Relaxed structures: TiSiC2

Hydrostatic pressure was applied to TiSiC2. The atoms and the lattice relaxed at each pressure.

TiSiC2 (P3m1), relaxed in r2SCAN (VASP):
{"group": "P3m1", "cell": {"a": 3.237, "c": 5.142}, "sites": [["C", "1a", 0, 0, 0.364], ["C", "1c", "2/3", "1/3", 0.8991], ["Si", "1a", 0, 0, 0.9992], ["Ti", "1c", "2/3", "1/3", 0.4878]]}

TiSiC2 (P3m1), relaxed in N12 (VASP):
{"group": "P3m1", "cell": {"a": 3.21, "c": 5.029}, "sites": [["C", "1a", 0, 0, 0.3663], ["C", "1c", "2/3", "1/3", 0.9016], ["Si", "1a", 0, 0, 0.9967], ["Ti", "1c", "2/3", "1/3", 0.4855]]}

TiSiC2 (P3m1), relaxed in WC (Quantum ESPRESSO):
{"group": "P3m1", "cell": {"a": 3.243, "c": 5.073}, "sites": [["C", "1a", 0, 0, 0.3681], ["C", "1c", "2/3", "1/3", 0.9006], ["Si", "1a", 0, 0, 0.9969], ["Ti", "1c", "2/3", "1/3", 0.4844]]}

TiSiC2 (P3m1), at 3 GPa, relaxed in r2SCAN (VASP):
{"group": "P3m1", "cell": {"a": 3.224, "c": 5.102}, "sites": [["C", "1a", 0, 0, 0.3645], ["C", "1c", "2/3", "1/3", 0.8997], ["Si", "1a", 0, 0, 0.9985], ["Ti", "1c", "2/3", "1/3", 0.4872]]}

TiSiC2 (P3m1), at 3 GPa, relaxed in PBEsol (VASP):
{"group": "P3m1", "cell": {"a": 3.232, "c": 4.997}, "sites": [["C", "1a", 0, 0, 0.3701], ["C", "1c", "2/3", "1/3", 0.9022], ["Si", "1a", 0, 0, 0.9954], ["Ti", "1c", "2/3", "1/3", 0.4823]]}

TiSiC2 (P3m1), at 3 GPa, relaxed in N12 (VASP):
{"group": "P3m1", "cell": {"a": 3.203, "c": 4.964}, "sites": [["C", "1a", 0, 0, 0.3682], ["C", "1c", "2/3", "1/3", 0.9031], ["Si", "1a", 0, 0, 0.9954], ["Ti", "1c", "2/3", "1/3", 0.4833]]}

TiSiC2 (P3m1), at 3 GPa, relaxed in WC (Quantum ESPRESSO):
{"group": "P3m1", "cell": {"a": 3.234, "c": 5.016}, "sites": [["C", "1a", 0, 0, 0.3695], ["C", "1c", "2/3", "1/3", 0.9018], ["Si", "1a", 0, 0, 0.9958], ["Ti", "1c", "2/3", "1/3", 0.4829]]}

TiSiC2 (P3m1), at 6 GPa, relaxed in r2SCAN (VASP):
{"group": "P3m1", "cell": {"a": 3.213, "c": 5.06}, "sites": [["C", "1a", 0, 0, 0.3653], ["C", "1c", "2/3", "1/3", 0.9004], ["Si", "1a", 0, 0, 0.9978], ["Ti", "1c", "2/3", "1/3", 0.4866]]}

TiSiC2 (P3m1), at 6 GPa, relaxed in PBEsol (VASP):
{"group": "P3m1", "cell": {"a": 3.227, "c": 4.928}, "sites": [["C", "1a", 0, 0, 0.3723], ["C", "1c", "2/3", "1/3", 0.904], ["Si", "1a", 0, 0, 0.9939], ["Ti", "1c", "2/3", "1/3", 0.4799]]}

TiSiC2 (P3m1), at 6 GPa, relaxed in N12 (VASP):
{"group": "P3m1", "cell": {"a": 3.199, "c": 4.892}, "sites": [["C", "1a", 0, 0, 0.3707], ["C", "1c", "2/3", "1/3", 0.905], ["Si", "1a", 0, 0, 0.9937], ["Ti", "1c", "2/3", "1/3", 0.4807]]}

TiSiC2 (P3m1), at 6 GPa, relaxed in WC (Quantum ESPRESSO):
{"group": "P3m1", "cell": {"a": 3.228, "c": 4.952}, "sites": [["C", "1a", 0, 0, 0.3715], ["C", "1c", "2/3", "1/3", 0.9033], ["Si", "1a", 0, 0, 0.9944], ["Ti", "1c", "2/3", "1/3", 0.4808]]}

TiSiC2 (P3m1), at 9 GPa, relaxed in r2SCAN (VASP):
{"group": "P3m1", "cell": {"a": 3.203, "c": 5.016}, "sites": [["C", "1a", 0, 0, 0.3662], ["C", "1c", "2/3", "1/3", 0.9012], ["Si", "1a", 0, 0, 0.997], ["Ti", "1c", "2/3", "1/3", 0.4856]]}

TiSiC2 (P3m1), at 9 GPa, relaxed in PBEsol (VASP):
{"group": "P3m1", "cell": {"a": 3.226, "c": 4.846}, "sites": [["C", "1a", 0, 0, 0.3754], ["C", "1c", "2/3", "1/3", 0.9063], ["Si", "1a", 0, 0, 0.9918], ["Ti", "1c", "2/3", "1/3", 0.4765]]}

TiSiC2 (P3m1), at 9 GPa, relaxed in N12 (VASP):
{"group": "P3m1", "cell": {"a": 3.199, "c": 4.807}, "sites": [["C", "1a", 0, 0, 0.3741], ["C", "1c", "2/3", "1/3", 0.9075], ["Si", "1a", 0, 0, 0.9914], ["Ti", "1c", "2/3", "1/3", 0.477]]}

TiSiC2 (P3m1), at 9 GPa, relaxed in WC (Quantum ESPRESSO):
{"group": "P3m1", "cell": {"a": 3.224, "c": 4.877}, "sites": [["C", "1a", 0, 0, 0.3741], ["C", "1c", "2/3", "1/3", 0.9054], ["Si", "1a", 0, 0, 0.9926], ["Ti", "1c", "2/3", "1/3", 0.4779]]}

TiSiC2 (P3m1), at 12 GPa, relaxed in r2SCAN (VASP):
{"group": "P3m1", "cell": {"a": 3.195, "c": 4.97}, "sites": [["C", "1a", 0, 0, 0.3674], ["C", "1c", "2/3", "1/3", 0.9021], ["Si", "1a", 0, 0, 0.9961], ["Ti", "1c", "2/3", "1/3", 0.4844]]}

TiSiC2 (P3m1), at 12 GPa, relaxed in PBEsol (VASP):
{"group": "P3m1", "cell": {"a": 3.228, "c": 4.748}, "sites": [["C", "1a", 0, 0, 0.3796], ["C", "1c", "2/3", "1/3", 0.9096], ["Si", "1a", 0, 0, 0.9888], ["Ti", "1c", "2/3", "1/3", 0.4721]]}

TiSiC2 (P3m1), at 12 GPa, relaxed in N12 (VASP):
{"group": "P3m1", "cell": {"a": 3.209, "c": 4.68}, "sites": [["C", "1a", 0, 0, 0.3802], ["C", "1c", "2/3", "1/3", 0.9117], ["Si", "1a", 0, 0, 0.9875], ["Ti", "1c", "2/3", "1/3", 0.4706]]}

TiSiC2 (P3m1), at 12 GPa, relaxed in WC (Quantum ESPRESSO):
{"group": "P3m1", "cell": {"a": 3.225, "c": 4.789}, "sites": [["C", "1a", 0, 0, 0.3777], ["C", "1c", "2/3", "1/3", 0.9081], ["Si", "1a", 0, 0, 0.9901], ["Ti", "1c", "2/3", "1/3", 0.4741]]}
